Computed properties of LuAs2P (Pm)

This crystal was built from LaAs2P (Pm) by replacing La by Lu.

How was it computed?
The geometry is from r2SCAN (VASP, 500 eV cutoff) under symmetry constraints. Values from PBEsol (VASP) and the machine-learned potential PET-OMat-S follow a separate relaxation.

Computing times, on virtual CPUs of a shared Intel Xeon server
Method | k-points | One run
r2SCAN (VASP) | 10×9×7 | not given
r2SCAN (GPAW) | 10×9×7 | 3 min on 8 CPUs
PBEsol (VASP) | 10×9×7 | not given
MS2 (VASP) | 10×9×7 | not given
TASK (VASP) | 10×9×7 | not given
HSE06 (VASP) | 10×8×6 | not given
PET-OMat-S | n/a | under 1 s on 1 CPU
One run is the wall time to compute the 4-atom cell from scratch, at fixed geometry with those k-points, plus any analysis of its bands, orbitals and charges, which differs between methods. HSE06 (VASP) takes its exact exchange from every second k-point along each axis.

The formation energy's elemental references include orthorhombic P. The density of states is a broadened average over interpolated bands, and can be 20% or more from the value at the Fermi level itself.

What does the calculation predict?
Method | Formation energy (eV/atom) | Volume per atom (Å³) | Bulk modulus (GPa) | Density of states at E_F (states/eV per atom)
r2SCAN | −0.775 | 20.26 | n/a | 0.05
PBEsol | −0.699 | 19.42 | n/a | 0.15
PET-OMat-S | −0.687 | 20.33 | 71 | n/a

It has no band gap in r2SCAN, and the states at the Fermi level are mainly As p and P p.

What is known of its stability?
At 0 K, PET-OMat-S finds no imaginary vibration in a supercell of 32 atoms.

Where are the atoms?
{"space_group": "Pm (No. 6)", "abc_angstrom": [3.925, 3.875, 5.635], "angles": [90, 108.98, 90], "sites": [["P", "1b", 0.4506, 0.5, 0.8834], ["As", "1a", 0.7379, 0, 0.4367], ["As", "1b", 0.3414, 0.5, 0.4558], ["Lu", "1a", 0.0022, 0, 0.0027]]}